Relaxed structures: CoZrH3

In CoZrH3, the spins of the Co atoms were started parallel, alternating in sign from one plane of Co to the next, or absent. Indices refer to the conventional cell of the ordered crystal (Cmcm). The atoms, the lattice and the sizes of the moments relaxed in each state.

CoZrH3 (Cmcm), spins ferromagnetic, relaxed in rev-vdW-DF2 (VASP):
{"group": "Cmcm", "cell": {"a": 3.521, "b": 10.354, "c": 4.27}, "sites": [["Co", "4c", 0, 0.0721, 0.25], ["H", "4c", 0, 0.4258, 0.75], ["H", "8f", 0, 0.1867, 0.5044], ["Zr", "4c", 0, 0.3659, 0.25]]}

CoZrH3 (Cmcm), spins ferromagnetic, relaxed in vdW-DF2 (SIESTA) (doubtful):
{"group": "Cmcm", "cell": {"a": 3.578, "b": 10.7, "c": 4.461}, "sites": [["Co", "4c", 0, 0.0744, 0.25], ["H", "4c", 0, 0.4272, 0.75], ["H", "8f", 0, 0.1874, 0.5005], ["Zr", "4c", 0, 0.3676, 0.25]]}

CoZrH3 (Cmcm), spins alternating (001) planes, relaxed in rev-vdW-DF2 (VASP):
{"group": "Cmcm", "cell": {"a": 3.522, "b": 10.359, "c": 4.266}, "sites": [["Co", "4c", 0, 0.0719, 0.75], ["H", "4c", 0, 0.4259, 0.25], ["H", "8f", 0, 0.1865, 0.0044], ["Zr", "4c", 0, 0.3659, 0.75]]}

CoZrH3 (Cmcm), spins alternating (001) planes, relaxed in vdW-DF2 (SIESTA):
{"group": "Cmcm", "cell": {"a": 3.583, "b": 10.703, "c": 4.417}, "sites": [["Co", "4c", 0, 0.4282, 0.25], ["H", "4c", 0, 0.0722, 0.75], ["H", "8f", 0, 0.3146, 0.0013], ["Zr", "4c", 0, 0.1331, 0.25]]}

CoZrH3 (Cmcm), no spin, relaxed in rev-vdW-DF2 (VASP):
{"group": "Cmcm", "cell": {"a": 3.522, "b": 10.361, "c": 4.266}, "sites": [["Co", "4c", 0, 0.072, 0.25], ["H", "4c", 0, 0.4259, 0.75], ["H", "8f", 0, 0.1865, 0.5043], ["Zr", "4c", 0, 0.3659, 0.25]]}

CoZrH3 (Cmcm), no spin, relaxed in vdW-DF2 (SIESTA):
{"group": "Cmcm", "cell": {"a": 3.583, "b": 10.703, "c": 4.417}, "sites": [["Co", "4c", 0, 0.0718, 0.25], ["H", "4c", 0, 0.4278, 0.75], ["H", "8f", 0, 0.1855, 0.0013], ["Zr", "4c", 0, 0.3669, 0.25]]}
